Orthorhombic ZnCd4SSe4 from first principles

This crystal was derived from MgCd4SSe4 (Imm2; itself made from CdSe by substitution) by replacing Mg by Zn.

Our DFT code relaxed the cell in r2SCAN, with our DFT code's soft PAW datasets, plane waves to 500 eV, Gaussian smearing of 0.02 eV. That geometry also served for the hybrid HSE06 (VASP). A copy was also relaxed with PBEsol (our DFT code).

Computing times, on virtual CPUs of a shared AMD EPYC server
Method | k-points | One run
r2SCAN (our DFT code) | 5×5×5 | 2.2 min on 1 CPU
PBEsol (our DFT code) | 5×5×5 | 74 s on 1 CPU
SCAN+rVV10 (VASP) | 5×5×5 | not given
r2SCAN+D4 (our DFT code) | 5×5×5 | 82 s on 1 CPU
HSE06 (VASP) | 4×4×4 | not given
DD-RSH-CAM (our DFT code) | 3×3×3 | 81 s on 2 CPUs
One run is the wall time to compute the 10-atom cell from scratch, at fixed geometry with those k-points, plus any analysis of its bands, orbitals and charges, which differs between methods. One run of DD-RSH-CAM (our DFT code) leaves out the run for its permittivity. Semilocal runs correct the energies, forces and stresses of HSE06 (VASP) for a coarse k-mesh, and a single run's time leaves them out.

The formation energy's elemental references include the S8 molecule. The HSE06 k-mesh is coarse, which can put its gap about 0.05 eV off.

Property | r2SCAN | HSE06 | PBEsol
Band gap (eV) | 1.16 | 1.66 | 0.60
Formation energy (eV/atom) | −0.780 | n/a | −0.593
Volume per atom (Å³) | 26.81 | n/a | 26.17
Bulk modulus (GPa) | n/a | n/a | 56
Harmonic-mean electron mass (m_e) | 0.110 | n/a | 0.067
Harmonic-mean hole mass (m_e) | 0.27 | n/a | 0.18

In r2SCAN the gap is direct; the valence edge is mainly Se p; the conduction edge is mainly Cd s and Se s.

At 0 K, r2SCAN finds no imaginary vibration at the zone centre.

The crystal is orthorhombic, Imm2 (No. 44), with a = 4.209 Å, b = 4.233 Å, c = 30.089 Å. Its sites are Zn 2a (0, 0, 0.1962); S 2b (1/2, 0, 0.1574); Se 2b (0, 1/2, 0.4509), 2b (1/2, 0, 0.3452), 2b (0, 1/2, 0.2394), 2b (0, 1/2, 0.0566); Cd 2a (0, 0, 0.0040), 2a (0, 0, 0.3983), 2a (0, 0, 0.7925), 2a (0, 0, 0.6096). Zn has 2 S at 2.41 and 2 Se at 2.48 Å.